Relaxed structures: Ga4AlAs5

Films of Ga4AlAs5 with (100) faces were cut to different thicknesses. Each has the bulk's composition, and bare surfaces. Indices refer to the conventional cell of the ordered crystal (Imm2). On the cubic axes of the simpler crystal in which Al and Ga aren't told apart, (100) is of the type {110}. The in-plane lattice was held at the bulk's, and all atoms relaxed.

The (100) surface of Ga4AlAs5 (Imm2), 4.0 Å film, relaxed in r2SCAN (VASP):
20
Lattice="5.6682 0 0 0 20.0426 0 0 0 15.013" pbc="T T F"
As 4.035 0 6.273
As 4.04 4.006 6.267
As 4.035 8.014 6.276
As 4.035 12.029 6.276
As 4.04 16.037 6.267
Ga 3.049 2.005 7.229
Ga 3.042 6.006 7.216
Al 3.058 10.021 7.236
Ga 3.042 14.037 7.216
Ga 3.049 18.037 7.229
Al 0.224 0 7.777
Ga 0.208 4.016 7.797
Ga 0.215 8.016 7.784
Ga 0.215 12.027 7.784
Ga 0.208 16.027 7.797
As 1.201 2.007 8.737
As 1.206 6.015 8.746
As 1.201 10.021 8.74
As 1.206 14.027 8.746
As 1.201 18.035 8.737

The (100) surface of Ga4AlAs5 (Imm2), 6.0 Å film, relaxed in r2SCAN (VASP):
30
Lattice="5.6682 0 0 0 20.0426 0 0 0 17.026" pbc="T T F"
As 4.26 0 6.292
As 4.271 4.011 6.275
As 4.274 8.016 6.278
As 4.274 12.027 6.278
As 4.271 16.032 6.275
Ga 3.043 2.011 6.885
Ga 3.041 6.014 6.872
Al 3.051 10.021 6.876
Ga 3.041 14.028 6.872
Ga 3.043 18.031 6.885
Al 5.412 0 8.513
As 1.205 2.006 8.513
Ga 5.415 4.016 8.513
As 1.214 6.021 8.513
Ga 5.413 8.025 8.513
As 1.229 10.021 8.513
Ga 5.413 12.018 8.513
As 1.214 14.022 8.513
Ga 5.415 16.027 8.513
As 1.205 18.037 8.513
Ga 3.043 2.011 10.141
Al 3.051 10.021 10.149
Ga 3.043 18.031 10.141
Ga 3.041 6.014 10.154
Ga 3.041 14.028 10.154
As 4.26 0 10.734
As 4.274 8.016 10.748
As 4.274 12.027 10.748
As 4.271 4.011 10.751
As 4.271 16.032 10.751

The (100) surface of Ga4AlAs5 (Imm2), 8.1 Å film, relaxed in r2SCAN (VASP):
40
Lattice="5.6682 0 0 0 20.0426 0 0 0 19.039" pbc="T T F"
As 4.258 0 6.26
As 4.276 4.013 6.261
As 4.279 8.017 6.273
As 4.279 12.026 6.273
As 4.276 16.03 6.261
Ga 3.102 2.012 6.975
Ga 3.101 6.015 6.972
Al 3.114 10.021 6.99
Ga 3.101 14.028 6.972
Ga 3.102 18.031 6.975
Al 5.507 0 8.379
Ga 5.518 4.014 8.399
Ga 5.516 8.019 8.408
Ga 5.516 12.024 8.408
Ga 5.518 16.029 8.399
As 1.271 2.002 8.557
As 1.279 6.016 8.567
As 1.288 10.021 8.577
As 1.279 14.027 8.567
As 1.271 18.041 8.557
As 4.122 0 10.462
As 4.113 4.006 10.472
As 4.105 8.02 10.482
As 4.105 12.023 10.482
As 4.113 16.037 10.472
Ga 2.682 2.002 10.631
Ga 2.684 6.008 10.64
Ga 2.684 14.035 10.64
Ga 2.682 18.04 10.631
Al 2.673 10.021 10.66
Al 0.28 0 12.049
Ga 0.267 4.007 12.067
Ga 0.268 8.01 12.064
Ga 0.268 12.033 12.064
Ga 0.267 16.036 12.067
As 1.445 2.005 12.766
As 1.442 6.008 12.778
As 1.424 10.021 12.779
As 1.442 14.034 12.778
As 1.445 18.038 12.766
